Crystal record: Cu2BiAlOSe3 (P1)

Cu2BiAlOSe3 was built from Cu2InAlSSe3 (P1) by replacing S by O, then replacing In by Bi.

The geometry is from r2SCAN (our DFT code, 500 eV cutoff). Single-point runs followed with G0W0@HSE06 (VASP). Values from PBEsol (our DFT code) follow a separate relaxation.

Computing times, on virtual CPUs of a shared AMD EPYC server
Method | k-points | One run
r2SCAN (our DFT code) | 6×6×5 | 3.1 min on 1 CPU
r2SCAN (VASP) | 6×6×5 | not given
PBEsol (our DFT code) | 6×6×5 | 1.8 min on 1 CPU
r2SCAN+D3(BJ)-ATM (our DFT code) | 6×6×5 | 2.6 min on 1 CPU
r2SCANh (our DFT code) | 3×3×3 | 2 min on 1 CPU
HSE06 (our DFT code) | 3×3×3 | 96 s on 1 CPU
HSE06 (VASP) | 3×3×3 | not given
G0W0@HSE06 (VASP) | 3×3×2 | not given
evGW0@r2SCAN (VASP) | 3×3×2 | not given
One run is the wall time to compute the 8-atom cell from scratch, at fixed geometry with those k-points, plus any analysis of its bands, orbitals and charges, which differs between methods. Semilocal runs correct the energies, forces and stresses of r2SCANh (our DFT code) and HSE06 (our DFT code) for a coarse k-mesh, and a single run's time leaves them out.

The G0W0@HSE06 gap is rough, as its basis and k-mesh aren't fully converged. Spin-orbit coupling is left out of the properties listed below, though the crystal holds Bi.

The crystal is triclinic (P1). Its primitive cell in POSCAR format:
Cu2BiAlOSe3
1.0
5.2047 -0.0573 0.0662
-0.0714 5.6239 -0.2745
-2.4849 -3.0344 5.7189
Al O Cu Se Bi
1 1 2 3 1
Direct
0.4537 0.4585 0.0018
0.3261 0.3921 0.1748
0.0534 0.0316 0.0425
0.2517 0.6765 0.4542
0.1488 0.613 0.7495
0.6294 0.079 0.7778
0.8771 0.8384 0.2405
0.6258 0.2523 0.4684

Property | r2SCAN | G0W0@HSE06 | PBEsol
Band gap (eV) | 0.54 | 0.98 | 0.23
Formation energy (eV/atom) | −0.707 | n/a | −0.603
Volume per atom (Å³) | 20.49 | n/a | 19.96
Bulk modulus (GPa) | n/a | n/a | 70

In r2SCAN the gap is indirect; the valence edge is mainly Cu d and Se p. The self-consistent evGW0@r2SCAN in the program VASP gives a band gap of 0.78 eV. The hybrid HSE06 in our DFT code disagrees on the band gap, giving 1.43 eV. The machine-learned potential SevenNet-0 disagrees on the bulk modulus, giving 51 GPa. rMS-RPBEl in the program VASP has no result, as its relaxation didn't settle in 14 steps.

At 0 K, r2SCAN finds no imaginary vibration at the zone centre.